Relaxed structures: La2Zn5Al3

One point defect at a time was put into La2Zn5Al3: Al vacancy (4-fold site); La vacancy. The perfect cell has 40 atoms. Its lattice was held, and the atoms relaxed.

A neutral Al vacancy (4-fold site) in La2Zn5Al3 (P-4m2), 40-atom cell, relaxed in r2SCAN:
{"group": "I-4m2", "cell": {"a": 8.678, "c": 21.146}, "sites": [["Al", "2a", 0, 0, 0], ["Al", "4f", 0, 0.5, 0.0012], ["Al", "8i", 0, 0.2221, 0.4405], ["Al", "8i", 0, 0.2491, 0.9285], ["La", "8i", 0, 0.254, 0.1261], ["La", "8i", 0, 0.2554, 0.6291], ["Zn", "2c", 0, 0.5, 0.25], ["Zn", "2d", 0, 0.5, 0.75], ["Zn", "4e", 0, 0, 0.2511], ["Zn", "8g", 0.2445, 0.2445, 0], ["Zn", "8h", 0.2447, 0.2553, 0.25], ["Zn", "8i", 0, 0.2473, 0.8099], ["Zn", "8i", 0, 0.2482, 0.3171]]}

A neutral Al vacancy (4-fold site) in La2Zn5Al3 (P-4m2), 40-atom cell, relaxed in PBEsol:
{"group": "I-4m2", "cell": {"a": 8.587, "c": 21.035}, "sites": [["Al", "2a", 0, 0, 0], ["Al", "4f", 0, 0.5, 0.0022], ["Al", "8i", 0, 0.2031, 0.4449], ["Al", "8i", 0, 0.2498, 0.9272], ["La", "8i", 0, 0.2546, 0.1259], ["La", "8i", 0, 0.2572, 0.6308], ["Zn", "2c", 0, 0.5, 0.25], ["Zn", "2d", 0, 0.5, 0.75], ["Zn", "4e", 0, 0, 0.2521], ["Zn", "8g", 0.2414, 0.2414, 0], ["Zn", "8h", 0.2419, 0.2581, 0.25], ["Zn", "8i", 0, 0.246, 0.809], ["Zn", "8i", 0, 0.2481, 0.3198]]}

A neutral La vacancy in La2Zn5Al3 (P-4m2), 40-atom cell, relaxed in r2SCAN:
39
Lattice="0 -8.6777 0 -8.6777 0 0 4.3388 4.3388 -10.5732" pbc="T T T"
Zn 0 -4.276 -10.571
Zn -2.104 -2.169 -10.564
Zn 2.104 -2.169 -10.564
Zn 0 -0.063 -10.571
Zn -2.152 -4.319 -9.299
Zn 2.152 -4.319 -9.299
Zn -2.152 -0.019 -9.299
Zn 2.152 -0.019 -9.299
La 0 2.169 -8.063
La -4.339 -2.169 -8.037
La 0 -2.169 -7.891
Al -2.233 -4.422 -6.796
Al 2.233 -4.422 -6.796
Al -2.233 0.083 -6.796
Al 2.233 0.083 -6.796
Al 0 -4.446 -5.328
Zn -6.425 -2.169 -5.329
Zn -2.253 -2.169 -5.329
Al 0 0.107 -5.328
Zn -2.104 -6.508 -5.223
Zn 2.104 -6.508 -5.223
Al -4.339 -4.283 -5.247
Al -4.339 -0.056 -5.247
Al 0 -2.169 -3.975
Al -4.339 -6.508 -3.81
Al 0 -6.508 -3.653
Al -4.339 -2.169 -3.677
La -6.5 -4.345 -2.578
La -2.178 -4.345 -2.578
La -6.5 0.006 -2.578
La -2.178 0.006 -2.578
Zn 0 -2.169 -1.496
Zn -4.339 -6.508 -1.338
Zn -4.339 -2.169 -1.158
Zn 0 -6.508 -1.141
Zn 0 -4.191 -0.002
Zn -6.656 -2.169 -0.007
Zn -2.022 -2.169 -0.007
Zn 0 -0.148 -0.002

A neutral La vacancy in La2Zn5Al3 (P-4m2), 40-atom cell, relaxed in PBEsol:
39
Lattice="0 -8.5869 0 -8.5869 0 0 4.2935 4.2935 -10.5173" pbc="T T T"
Zn 0 -4.211 -10.513
Zn -2.063 -2.147 -10.51
Zn 2.063 -2.147 -10.51
Zn 0 -0.083 -10.513
Zn -2.132 -4.276 -9.253
Zn 2.132 -4.276 -9.253
Zn -2.132 -0.017 -9.253
Zn 2.132 -0.017 -9.253
La -4.293 -2.147 -8.016
La 0 2.147 -8.039
La 0 -2.147 -7.84
Al -2.223 -4.39 -6.779
Al 2.223 -4.39 -6.779
Al -2.223 0.096 -6.779
Al 2.223 0.096 -6.779
Al 0 -4.429 -5.306
Zn -6.331 -2.147 -5.304
Zn -2.256 -2.147 -5.304
Al 0 0.136 -5.306
Zn -2.06 -6.44 -5.181
Zn 2.06 -6.44 -5.181
Al -4.293 -4.202 -5.202
Al -4.293 -0.092 -5.202
Al 0 -2.147 -3.98
Al -4.293 -6.44 -3.805
Al 0 -6.44 -3.585
Al -4.293 -2.147 -3.598
La -6.433 -4.3 -2.555
La -2.154 -4.3 -2.555
La -6.433 0.007 -2.555
La -2.154 0.007 -2.555
Zn 0 -2.147 -1.519
Zn -4.293 -6.44 -1.362
Zn 0 -6.44 -1.104
Zn -4.293 -2.147 -1.114
Zn 0 -4.14 -0.012
Zn -6.594 -2.147 -0.015
Zn -1.993 -2.147 -0.015
Zn 0 -0.154 -0.012

A neutral La vacancy in La2Zn5Al3 (P-4m2), 40-atom cell, relaxed in r2SCAN+SOC:
39
Lattice="0 -8.6768 0 -8.6768 0 0 4.3384 4.3384 -10.572" pbc="T T T"
Zn 0 -4.275 -10.57
Zn -2.104 -2.169 -10.562
Zn 2.104 -2.169 -10.562
Zn 0 -0.063 -10.57
Zn -2.151 -4.319 -9.298
Zn 2.151 -4.319 -9.298
Zn -2.151 -0.019 -9.298
Zn 2.151 -0.019 -9.298
La 0 2.169 -8.062
La -4.338 -2.169 -8.036
La 0 -2.169 -7.891
Al -2.233 -4.421 -6.796
Al 2.233 -4.421 -6.796
Al -2.233 0.083 -6.796
Al 2.233 0.083 -6.796
Al 0 -4.445 -5.328
Zn -6.425 -2.169 -5.328
Zn -2.252 -2.169 -5.328
Al 0 0.107 -5.328
Zn -2.105 -6.508 -5.222
Zn 2.105 -6.508 -5.222
Al -4.338 -4.284 -5.247
Al -4.338 -0.055 -5.247
Al 0 -2.169 -3.974
Al -4.338 -6.508 -3.808
Al 0 -6.508 -3.652
Al -4.338 -2.169 -3.677
La -6.5 -4.344 -2.578
La -2.177 -4.344 -2.578
La -6.5 0.006 -2.578
La -2.177 0.006 -2.578
Zn 0 -2.169 -1.495
Zn -4.338 -6.508 -1.337
Zn -4.338 -2.169 -1.158
Zn 0 -6.508 -1.14
Zn 0 -4.191 -0.001
Zn -6.655 -2.169 -0.007
Zn -2.022 -2.169 -0.007
Zn 0 -0.148 -0.001
